Hg2Mn3O8 (C2/m)

This crystal was derived from Zn2Mn3O8 (C2/m) by replacing Zn by Hg.

Method
Structure relaxed by PBEsol in the program Quantum ESPRESSO. Also run on that structure: the hybrid PBE0 (VASP). Relaxed separately: the machine-learned potential CHGNet 0.3.0.

Computing times, on virtual CPUs of a shared server
Method | k-points | One run
PBEsol (Quantum ESPRESSO) | 5×5×5 | 3.4 min on 8 CPUs
r2SCAN (GPAW) | 5×5×5 | not given
PBE0 (VASP) | 3×3×3 | not given
CHGNet 0.3.0 | n/a | under 1 s on 1 CPU
One run is the wall time to compute the 13-atom cell from scratch, at fixed geometry with those k-points, plus any analysis of its bands, orbitals and charges, which differs between methods.

Spin-orbit coupling is left out of the properties listed below, though the crystal holds Hg. The formation energy's elemental references include antiferromagnetic fcc Mn. The spins were started parallel, and another order may lie lower.

Structure
The crystal is monoclinic (C2/m). Its primitive cell in POSCAR format:
Hg2Mn3O8
1.0
5.4946 -2.8985 -0.1837
5.4946 2.8985 -0.1837
-1.3197 0 4.7625
O Mn Hg
8 3 2
Direct
0.5998 0.5998 0.4477
0.4002 0.4002 0.5523
0.0934 0.0934 0.3939
0.9066 0.9066 0.6061
0.6794 0.1228 0.1185
0.1228 0.6794 0.1185
0.8772 0.3206 0.8815
0.3206 0.8772 0.8815
0 0 0
0.2569 0.7431 0.5
0.7431 0.2569 0.5
0.2774 0.2774 0.8364
0.7226 0.7226 0.1636

Properties
Property | Method and value
Band gap (eV) | PBEsol gives 0.50, PBE0 gives 3.40
Formation energy (eV/atom) | PBEsol gives −1.325
Spin moment per atom (μB) | PBEsol gives 0.69, PBE0 gives 0.69
Volume per atom (Å³) | PBEsol gives 11.56, CHGNet 0.3.0 gives 12.51
Bulk modulus (GPa) | CHGNet 0.3.0 gives 77
Harmonic-mean electron mass (m_e) | PBEsol gives 1.347

In PBEsol the valence edge is mainly O p and Mn d; the conduction edge is mainly Mn d.

Stability
At 0 K, CHGNet 0.3.0 finds no imaginary vibration in a supercell of 26 atoms.